Relaxed structures: La2RuZn3

One point defect at a time was put into La2RuZn3: Zn vacancy; Ru vacancy; La-on-Ru antisite. The perfect cell has 24 atoms. Its lattice was held, and the atoms relaxed.

La2RuZn3 (R-3m), relaxed in r2SCAN (VASP):
{"group": "R-3m", "cell": {"a": 5.417, "c": 14.031}, "sites": [["La", "6c", 0, 0, 0.3693], ["Ru", "3a", 0, 0, 0], ["Zn", "9d", 0, 0.5, 0.5]]}

La2RuZn3 (R-3m), relaxed in PBEsol (VASP):
{"group": "R-3m", "cell": {"a": 5.347, "c": 13.872}, "sites": [["La", "6c", 0, 0, 0.3688], ["Ru", "3a", 0, 0, 0], ["Zn", "9d", 0, 0.5, 0.5]]}

A neutral Zn vacancy in La2RuZn3 (R-3m), 24-atom cell, relaxed in r2SCAN (VASP):
{"group": "C2/m", "cell": {"a": 11.253, "b": 10.834, "c": 7.81, "beta": 93.02}, "sites": [["La", "4i", 0.1192, 0.5, 0.6335], ["La", "4i", 0.1192, 0, 0.6387], ["La", "8j", 0.1303, 0.239, 0.8788], ["Ru", "4h", 0, 0.2357, 0.5], ["Ru", "4i", 0.234, 0.5, 0.9749], ["Zn", "2b", 0, 0.5, 0], ["Zn", "4f", 0.25, 0.25, 0.5], ["Zn", "8j", 0.1225, 0.3722, 0.2508], ["Zn", "8j", 0.1317, 0.1243, 0.2585]]}

A neutral Zn vacancy in La2RuZn3 (R-3m), 24-atom cell, relaxed in PBEsol (VASP):
{"group": "C2/m", "cell": {"a": 11.12, "b": 10.695, "c": 7.714, "beta": 93.1}, "sites": [["La", "4i", 0.1184, 0, 0.6396], ["La", "4i", 0.1184, 0.5, 0.6327], ["La", "8j", 0.1303, 0.2389, 0.8775], ["Ru", "4h", 0, 0.2385, 0.5], ["Ru", "4i", 0.2349, 0.5, 0.9788], ["Zn", "2b", 0, 0.5, 0], ["Zn", "4f", 0.25, 0.25, 0.5], ["Zn", "8j", 0.1229, 0.3726, 0.251], ["Zn", "8j", 0.1312, 0.1236, 0.2568]]}

A neutral Ru vacancy in La2RuZn3 (R-3m), 24-atom cell, relaxed in r2SCAN (VASP):
{"group": "R-3m", "cell": {"a": 10.834, "c": 14.031}, "sites": [["La", "6c", 0, 0, 0.3706], ["La", "18h", 0.0056, 0.5028, 0.6297], ["Ru", "9e", 0, 0.5, 0], ["Zn", "18g", 0, 0.2511, 0.5], ["Zn", "18h", 0.0855, 0.1709, 0.1742]]}

A neutral Ru vacancy in La2RuZn3 (R-3m), 24-atom cell, relaxed in PBEsol (VASP):
{"group": "R-3m", "cell": {"a": 10.695, "c": 13.872}, "sites": [["La", "6c", 0, 0, 0.3705], ["La", "18h", 0.0056, 0.5028, 0.6302], ["Ru", "9e", 0, 0.5, 0], ["Zn", "18g", 0, 0.2515, 0.5], ["Zn", "18h", 0.0846, 0.1691, 0.1738]]}

A neutral La-on-Ru antisite in La2RuZn3 (R-3m), 24-atom cell, relaxed in r2SCAN (VASP):
{"group": "R-3m", "cell": {"a": 10.834, "c": 14.031}, "sites": [["La", "3a", 0, 0, 0], ["La", "6c", 0, 0, 0.373], ["La", "18h", 0.0222, 0.5111, 0.3716], ["Ru", "9e", 0, 0.5, 0], ["Zn", "18g", 0, 0.2474, 0.5], ["Zn", "18h", 0.0919, 0.1839, 0.1712]]}

A neutral La-on-Ru antisite in La2RuZn3 (R-3m), 24-atom cell, relaxed in PBEsol (VASP):
{"group": "R-3m", "cell": {"a": 10.695, "c": 13.872}, "sites": [["La", "3a", 0, 0, 0], ["La", "6c", 0, 0, 0.372], ["La", "18h", 0.0197, 0.5098, 0.3705], ["Ru", "9e", 0, 0.5, 0], ["Zn", "18g", 0, 0.2473, 0.5], ["Zn", "18h", 0.0904, 0.1807, 0.1721]]}
